Cubic Ti4Fe4Co3IrIn4 from first principles

This crystal was derived from TiFeIrIn (F-43m) by replacing 75% of the Ir by Co in an ordered pattern.

Method
The geometry is from r2SCAN (VASP, 450 eV cutoff) under symmetry constraints. Single-point runs followed with OFR2 (VASP). Values from PBEsol (VASP) and the machine-learned potential SevenNet-0 follow a separate relaxation.

Computing times, on virtual CPUs of a shared Intel Xeon server
Method | k-points | One run
r2SCAN (VASP) | 5×5×5 | not given
r2SCAN (GPAW) | 5×5×5 | 10 min on 8 CPUs
PBEsol (VASP) | 5×5×5 | not given
OFR2 (VASP) | 5×5×5 | not given
HSE06 (VASP) | 3×3×3 | not given
SevenNet-0 | n/a | under 1 s on 1 CPU
One run is the wall time to compute the 16-atom cell from scratch, at fixed geometry with those k-points, plus any analysis of its bands, orbitals and charges, which differs between methods.

The properties listed below are for a state with no moment on Co or Fe. OFR2 is an orbital-free form of r2SCAN, made for metals, which takes the density's Laplacian in place of the kinetic energy density. The density of states is a broadened average over interpolated bands, and can be 20% or more from the value at the Fermi level itself.

Structure
{"space_group": "P-43m (No. 215)", "abc_angstrom": [6.059, 6.059, 6.059], "angles": [90, 90, 90], "sites": [["Ti", "4e", 0.251, 0.251, 0.749], ["Fe", "3d", 0, 0, 0.5], ["Fe", "1b", 0.5, 0.5, 0.5], ["In", "4e", 0.2555, 0.2555, 0.2555], ["Co", "3c", 0, 0.5, 0.5], ["Ir", "1a", 0, 0, 0]]}

Properties
Formation energy (eV/atom): r2SCAN gives −0.127, PBEsol gives −0.262, SevenNet-0 gives −0.261
Volume per atom (Å³): r2SCAN gives 13.90, PBEsol gives 13.62, SevenNet-0 gives 14.40
Density of states within 0.4 eV of E_F (states/eV per atom): r2SCAN gives 0.40, PBEsol gives 0.53, OFR2 gives 0.47

It has no band gap in r2SCAN, and the states at the Fermi level are mainly Fe d and Co d.

Stability
At 0 K, SevenNet-0 finds it unstable, with imaginary vibration at the zone centre (down to 42i cm⁻¹). Its r2SCAN energy of mixing from TiFeIrIn and TiFeCoIn in the F-43m structure is +5 meV/atom.